Relaxed structures: PdAu

In PdAu, one Au atom in 16 was replaced by Zn, Pt or Hg. All runs used one cell of 32 atoms, in which the atoms and the lattice relaxed.

PdAu (R-3m), relaxed in LDA (VASP):
{"group": "R-3m", "cell": {"a": 2.802, "c": 13.587}, "sites": [["Au", "3a", 0, 0, 0], ["Pd", "3b", 0, 0, 0.5]]}

PdAu (R-3m), relaxed in SCAN (VASP):
{"group": "R-3m", "cell": {"a": 2.83, "c": 13.724}, "sites": [["Au", "3a", 0, 0, 0], ["Pd", "3b", 0, 0, 0.5]]}

Zn substituting for Au in PdAu (R-3m), 1 in 16, relaxed in LDA (VASP):
{"group": "R-3m", "cell": {"a": 11.192, "c": 13.516}, "sites": [["Au", "9e", 0, 0.5, 0], ["Au", "18f", 0, 0.2474, 0], ["Au", "18h", 0.0835, 0.1669, 0.667], ["Pd", "3b", 0, 0, 0.5], ["Pd", "9d", 0, 0.5, 0.5], ["Pd", "18g", 0, 0.2506, 0.5], ["Pd", "18h", 0.0821, 0.1641, 0.1643], ["Zn", "3a", 0, 0, 0]]}

Pt substituting for Au in PdAu (R-3m), 1 in 16, relaxed in LDA (VASP):
{"group": "R-3m", "cell": {"a": 11.184, "c": 13.596}, "sites": [["Au", "9e", 0, 0.5, 0], ["Au", "18f", 0, 0.2491, 0], ["Au", "18h", 0.0834, 0.1667, 0.6667], ["Pd", "3b", 0, 0, 0.5], ["Pd", "9d", 0, 0.5, 0.5], ["Pd", "18g", 0, 0.2501, 0.5], ["Pd", "18h", 0.0827, 0.1654, 0.1658], ["Pt", "3a", 0, 0, 0]]}

Hg substituting for Au in PdAu (R-3m), 1 in 16, relaxed in LDA (VASP):
{"group": "R-3m", "cell": {"a": 11.25, "c": 13.545}, "sites": [["Au", "9e", 0, 0.5, 0], ["Au", "18f", 0, 0.2519, 0], ["Au", "18h", 0.0831, 0.1662, 0.6669], ["Hg", "3a", 0, 0, 0], ["Pd", "3b", 0, 0, 0.5], ["Pd", "9d", 0, 0.5, 0.5], ["Pd", "18g", 0, 0.2493, 0.5], ["Pd", "18h", 0.0839, 0.1679, 0.1666]]}

Hg substituting for Au in PdAu (R-3m), 1 in 16, relaxed in SCAN (VASP):
{"group": "R-3m", "cell": {"a": 11.376, "c": 13.661}, "sites": [["Au", "9e", 0, 0.5, 0], ["Au", "18f", 0, 0.2522, 0], ["Au", "18h", 0.0831, 0.1661, 0.6669], ["Hg", "3a", 0, 0, 0], ["Pd", "3b", 0, 0, 0.5], ["Pd", "9d", 0, 0.5, 0.5], ["Pd", "18g", 0, 0.2494, 0.5], ["Pd", "18h", 0.0839, 0.1678, 0.1666]]}
